Crystal record: AgCu5 (Pmmm)

The starting structure is a calculated one from the Open Quantum Materials Database.

r2SCAN: meta-GGA DFT (our DFT code), gave the structure
HSE06: hybrid DFT (our DFT code), relaxed for itself
PBEsol: plane-wave DFT (our DFT code), relaxed for itself
RPA@r2SCAN: random-phase approximation (VASP), at the r2SCAN geometry

Computing times, on virtual CPUs of a shared Intel Xeon server
Method | k-points | One run
r2SCAN (our DFT code) | 14×11×5 | 3 min on 1 CPU
PBEsol (our DFT code) | 14×11×5 | 2.8 min on 1 CPU
r2SCAN (our DFT code, second run) | 14×11×5 | 2.6 min on 1 CPU
HSEsol (our DFT code) | 11×9×4 | 2.3 min on 8 CPUs
HSE06 (our DFT code) | 11×9×4 | 1.7 min on 8 CPUs
RPA@r2SCAN (VASP) | n/a | not given
One run is the wall time to compute the 6-atom cell from scratch, at fixed geometry with those k-points, plus any analysis of its bands, orbitals and charges, which differs between methods. The RPA's time for a cell covers about twenty starts of its program, on the primitive cell and several k-meshes, which count as one run.

The RPA's numerical error is about 5 meV per atom in a crystal with a clear gap and 15 in one without, or at times three times that, so it doesn't resolve smaller differences. HSE06 tends to make a metal's bands too wide and its moments too large, so a GGA is often nearer to measurement. The density of states is a broadened average over interpolated bands, and can be 20% or more from the value at the Fermi level itself.

The crystal is orthorhombic, Pmmm (No. 47), with a = 2.662 Å, b = 3.436 Å, c = 8.180 Å. Its sites are Cu 1a (0, 0, 0), 2q (0, 0, 0.308), 2t (1/2, 1/2, 0.156); Ag 1h (1/2, 1/2, 1/2).

Formation energy (eV/atom): r2SCAN gives 0.064, HSE06 gives 0.045, PBEsol gives 0.056, RPA@r2SCAN gives 0.043
Volume per atom (Å³): r2SCAN gives 12.47, HSE06 gives 13.00, PBEsol gives 12.27
Bulk modulus (GPa): PBEsol gives 155
Density of states at E_F (states/eV per atom): r2SCAN gives 0.28, HSE06 gives 0.23, PBEsol gives 0.29
Highest phonon at Γ (cm⁻¹): r2SCAN gives 243, PBEsol gives 247

It has no band gap in r2SCAN. It has none in HSEsol or HSE06 either.

At 0 K, r2SCAN finds no imaginary vibration at the zone centre. In r2SCAN it is unstable against its elements.